Relaxed structures: In4AlN5

One point defect at a time was put into In4AlN5: N vacancy (site 1 of 5); In vacancy (site 2 of 4); Al interstitial. The perfect cell has 30 atoms. Its lattice was held, and the atoms relaxed.

In4AlN5 (Cm), relaxed in r2SCAN+D3(BJ)-ATM:
{"group": "Cm", "cell": {"a": 11.395, "b": 3.421, "c": 8.432, "beta": 119.45}, "sites": [["Al", "2a", 0.2997, 0.5, 0.2014], ["In", "2a", 0.0076, 0, 0.0074], ["In", "2a", 0.0928, 0.5, 0.3941], ["In", "2a", 0.2067, 0, 0.8153], ["In", "2a", 0.395, 0, 0.5859], ["N", "2a", 0.1032, 0.5, 0.6549], ["N", "2a", 0.2198, 0, 0.0821], ["N", "2a", 0.2918, 0.5, 0.4203], ["N", "2a", 0.405, 0, 0.8461], ["N", "2a", 0.4783, 0.5, 0.2425]]}

A neutral N vacancy (site 1 of 5) in In4AlN5 (Cm), 30-atom cell, relaxed in r2SCAN (doubtful: the result may have an error that comes from the set-up or the analysis):
29
Lattice="5.71 -5.1434 -0.0005 5.71 5.1434 -0.0005 -4.1535 0 7.3592" pbc="T T T"
N 6.156 -3.429 1.124
N 6.139 0.043 1.096
N 6.139 3.386 1.096
In 2.563 -1.712 1.393
In 8.273 -0.003 1.392
In 2.587 1.714 1.365
N 3.101 -3.429 2.539
N 3.077 0.012 2.579
N 3.077 3.417 2.579
In 5.189 -3.429 3.039
In 5.183 -0.002 3.029
In 5.183 3.431 3.029
N 5.693 1.714 4.247
N 5.665 -1.705 4.258
N -0.045 -0.009 4.259
In 2.166 -3.429 4.456
In 2.117 0.119 4.517
In 2.117 3.31 4.517
N 2.794 -1.663 5.557
N -2.916 -0.051 5.558
Al 4.66 -1.704 5.857
Al -1.05 -0.011 5.857
Al 4.952 1.714 5.93
N -0.661 1.714 6.732
N -0.629 -1.73 6.761
N 5.081 0.016 6.76
In 1.48 1.714 7.198
In 1.524 -1.701 7.317
In 7.234 -0.013 7.316

A neutral N vacancy (site 1 of 5) in In4AlN5 (Cm), 30-atom cell, relaxed in PBEsol (doubtful: the result may have an error that comes from the set-up or the analysis):
29
Lattice="5.7004 -5.1389 -0.003 5.7004 5.1389 -0.003 -4.1497 0 7.3407" pbc="T T T"
N 6.148 -3.426 1.118
N 6.13 0.042 1.087
N 6.13 3.384 1.087
In 2.558 -1.709 1.39
In 8.259 -0.004 1.387
In 2.585 1.713 1.36
N 3.094 -3.426 2.531
N 3.072 0.014 2.573
N 3.072 3.412 2.573
In 5.179 -3.426 3.028
In 5.175 -0.001 3.016
In 5.175 3.427 3.016
N 5.658 -1.704 4.239
N -0.042 -0.009 4.242
N 5.68 1.713 4.227
In 2.155 -3.426 4.443
In 2.113 0.119 4.505
In 2.113 3.307 4.505
N 2.782 -1.663 5.54
N -2.919 -0.05 5.543
Al 4.651 -1.703 5.842
Al -1.049 -0.01 5.845
Al 4.923 1.713 5.911
N -0.632 -1.724 6.748
N 5.069 0.012 6.745
N -0.658 1.713 6.715
In 1.48 1.713 7.173
In 1.516 -1.702 7.296
In 7.216 -0.011 7.293

A neutral N vacancy (site 1 of 5) in In4AlN5 (Cm), 30-atom cell, relaxed in r2SCAN+D3(BJ)-ATM (doubtful: the result may have an error that comes from the set-up or the analysis):
29
Lattice="5.6973 -5.1309 -0.0009 5.6973 5.1309 -0.0009 -4.1447 0 7.3426" pbc="T T T"
N 6.142 -3.421 1.121
N 6.124 0.043 1.092
N 6.124 3.378 1.092
In 2.557 -1.706 1.39
In 8.254 -0.004 1.389
In 2.582 1.71 1.36
N 3.094 -3.421 2.532
N 3.07 0.013 2.574
N 3.07 3.408 2.574
In 5.178 -3.421 3.032
In 5.173 -0.003 3.022
In 5.173 3.423 3.022
N 5.656 -1.701 4.25
N 5.679 1.71 4.237
N -0.042 -0.009 4.251
In 2.159 -3.421 4.445
In 2.116 0.123 4.509
In 2.116 3.298 4.509
N 2.787 -1.659 5.544
N -2.91 -0.051 5.545
Al 4.649 -1.7 5.844
Al -1.048 -0.01 5.845
Al 4.932 1.71 5.914
N -0.631 -1.726 6.745
N 5.066 0.015 6.744
N -0.659 1.71 6.716
In 1.479 1.71 7.176
In 1.517 -1.698 7.298
In 7.215 -0.013 7.297

A neutral In vacancy (site 2 of 4) in In4AlN5 (Cm), 30-atom cell, spin-polarized, relaxed in r2SCAN:
29
Lattice="5.71 -5.1434 -0.0005 5.71 5.1434 -0.0005 -4.1535 0 7.3592" pbc="T T T"
N 5.911 -3.429 1.12
N 6.166 0.005 1.137
N 6.166 3.424 1.137
In 2.587 -1.678 1.346
In 8.297 -0.037 1.346
N 3.094 -3.429 2.526
N 3.127 -0.088 2.613
N 3.127 3.517 2.613
In 5.193 0.025 3.039
In 5.193 3.404 3.039
In 5.177 -3.429 3.106
N 5.685 -1.702 4.268
N -0.025 -0.013 4.269
N 5.696 1.714 4.278
In 2.145 -3.429 4.461
In 2.13 0.027 4.464
In 2.13 3.402 4.464
N 2.81 -1.708 5.577
N -2.9 -0.006 5.577
N 2.813 1.714 5.609
Al 4.67 -1.667 5.86
Al -1.04 -0.047 5.861
Al 4.688 1.714 5.885
N -0.514 1.714 6.532
N -0.602 -1.718 6.754
N 5.108 0.003 6.753
In 1.522 -1.685 7.295
In 7.232 -0.029 7.295
In 1.487 1.714 7.344

A neutral In vacancy (site 2 of 4) in In4AlN5 (Cm), 30-atom cell, spin-polarized, relaxed in PBEsol:
29
Lattice="5.7004 -5.1389 -0.003 5.7004 5.1389 -0.003 -4.1497 0 7.3407" pbc="T T T"
N 5.948 -3.426 1.118
N 6.153 0.01 1.125
N 6.153 3.416 1.125
In 2.578 -1.683 1.336
In 8.278 -0.03 1.333
N 3.084 -3.426 2.52
N 3.123 -0.11 2.615
N 3.123 3.536 2.615
In 5.186 0.024 3.025
In 5.186 3.402 3.025
In 5.177 -3.426 3.07
N 5.673 -1.703 4.243
N -0.027 -0.01 4.246
N 5.687 1.713 4.256
In 2.141 -3.426 4.452
In 2.119 0.024 4.456
In 2.119 3.402 4.456
N 2.794 -1.706 5.561
N -2.906 -0.007 5.564
N 2.8 1.713 5.589
Al 4.663 -1.683 5.849
Al -1.038 -0.03 5.852
Al 4.679 1.713 5.87
N -0.526 1.713 6.518
N -0.604 -1.714 6.736
N 5.096 0.001 6.733
In 1.519 -1.701 7.291
In 7.219 -0.011 7.288
In 1.457 1.713 7.313

A neutral In vacancy (site 2 of 4) in In4AlN5 (Cm), 30-atom cell, spin-polarized, relaxed in r2SCAN+D3(BJ)-ATM:
29
Lattice="5.6973 -5.1309 -0.0009 5.6973 5.1309 -0.0009 -4.1447 0 7.3426" pbc="T T T"
N 5.911 -3.421 1.118
N 6.152 0.004 1.135
N 6.152 3.416 1.135
In 2.581 -1.671 1.343
In 8.279 -0.04 1.342
N 3.089 -3.421 2.518
N 3.115 -0.074 2.599
N 3.115 3.494 2.599
In 5.178 0.026 3.032
In 5.178 3.394 3.032
In 5.169 -3.421 3.097
N 5.671 -1.697 4.259
N -0.027 -0.013 4.26
N 5.684 1.71 4.27
In 2.141 -3.421 4.449
In 2.124 0.029 4.452
In 2.124 3.391 4.452
N 2.804 -1.703 5.561
N -2.894 -0.008 5.562
N 2.806 1.71 5.599
Al 4.659 -1.663 5.85
Al -1.038 -0.047 5.85
Al 4.677 1.71 5.874
N -0.519 1.71 6.523
N -0.6 -1.714 6.74
N 5.097 0.004 6.739
In 1.521 -1.682 7.278
In 7.218 -0.028 7.277
In 1.479 1.71 7.329

A neutral Al interstitial in In4AlN5 (Cm), 30-atom cell, relaxed in r2SCAN:
31
Lattice="5.71 -5.1434 -0.0005 5.71 5.1434 -0.0005 -4.1535 0 7.3592" pbc="T T T"
N 6.368 -3.429 0.852
N 6.202 0.056 1.191
N 6.202 3.373 1.191
In 2.612 -1.695 1.346
In 8.322 -0.02 1.345
In 2.767 1.714 1.705
N 3.299 -3.429 2.385
N 3.153 -0.102 2.658
N 3.153 3.53 2.658
In 5.352 -3.429 2.951
In 5.249 -0.013 3.085
In 5.249 3.442 3.085
In 2.122 -3.429 4.131
N 5.78 -1.737 4.237
N 0.07 0.023 4.238
N 5.71 1.714 4.286
In 2.195 -0.048 4.571
In 2.195 3.477 4.571
N 2.927 -1.899 5.619
N -2.783 0.185 5.62
N 2.874 1.714 5.588
Al 4.837 -1.634 5.817
Al -0.873 -0.08 5.818
Al 4.721 1.714 5.875
Al 3.203 -3.429 6.621
N -0.632 -1.727 6.72
N 5.078 0.012 6.719
N -0.663 1.714 6.806
In 1.402 -1.535 7.348
In 1.549 1.714 7.304
In 1.402 4.964 7.348

A neutral Al interstitial in In4AlN5 (Cm), 30-atom cell, relaxed in PBEsol:
31
Lattice="5.7004 -5.1389 -0.003 5.7004 5.1389 -0.003 -4.1497 0 7.3407" pbc="T T T"
In 5.541 -1.548 0.004
In 5.541 4.974 0.004
N 6.362 -3.426 0.881
N 6.193 0.053 1.175
N 6.193 3.373 1.175
In 2.607 -1.693 1.336
In 8.308 -0.02 1.333
In 2.791 1.713 1.706
N 3.288 -3.426 2.377
N 3.152 -0.11 2.648
N 3.152 3.536 2.648
In 5.338 -3.426 2.94
In 5.245 -0.012 3.069
In 5.245 3.438 3.069
In 2.114 -3.426 4.124
N 5.774 -1.738 4.212
N 0.073 0.025 4.215
N 5.696 1.713 4.264
In 2.191 -0.051 4.549
In 2.191 3.477 4.549
N 2.904 -1.886 5.617
N -2.796 0.173 5.62
N 2.848 1.713 5.576
Al 4.824 -1.632 5.792
Al -0.876 -0.081 5.795
Al 4.705 1.713 5.855
Al 3.192 -3.426 6.618
N -0.63 -1.727 6.698
N 5.07 0.014 6.695
N -0.652 1.713 6.761
In 1.533 1.713 7.291

A neutral Al interstitial in In4AlN5 (Cm), 30-atom cell, relaxed in r2SCAN+D3(BJ)-ATM:
31
Lattice="5.6973 -5.1309 -0.0009 5.6973 5.1309 -0.0009 -4.1447 0 7.3426" pbc="T T T"
N 6.351 -3.421 0.851
N 6.189 0.057 1.191
N 6.189 3.363 1.191
In 2.606 -1.69 1.341
In 8.304 -0.02 1.34
In 2.762 1.71 1.702
N 3.297 -3.421 2.376
N 3.145 -0.102 2.653
N 3.145 3.523 2.653
In 5.345 -3.421 2.938
In 5.237 -0.013 3.08
In 5.237 3.433 3.08
In 2.12 -3.421 4.117
N 5.766 -1.736 4.226
N 0.069 0.025 4.227
N 5.7 1.71 4.279
In 2.188 -0.049 4.562
In 2.188 3.47 4.562
N 2.92 -1.894 5.604
N -2.778 0.184 5.605
N 2.868 1.71 5.575
Al 4.827 -1.632 5.804
Al -0.87 -0.078 5.805
Al 4.711 1.71 5.863
Al 3.193 -3.421 6.607
N -0.633 -1.722 6.704
N 5.064 0.012 6.703
N -0.663 1.71 6.792
In 1.398 -1.528 7.329
In 1.542 1.71 7.286
In 1.398 4.948 7.329
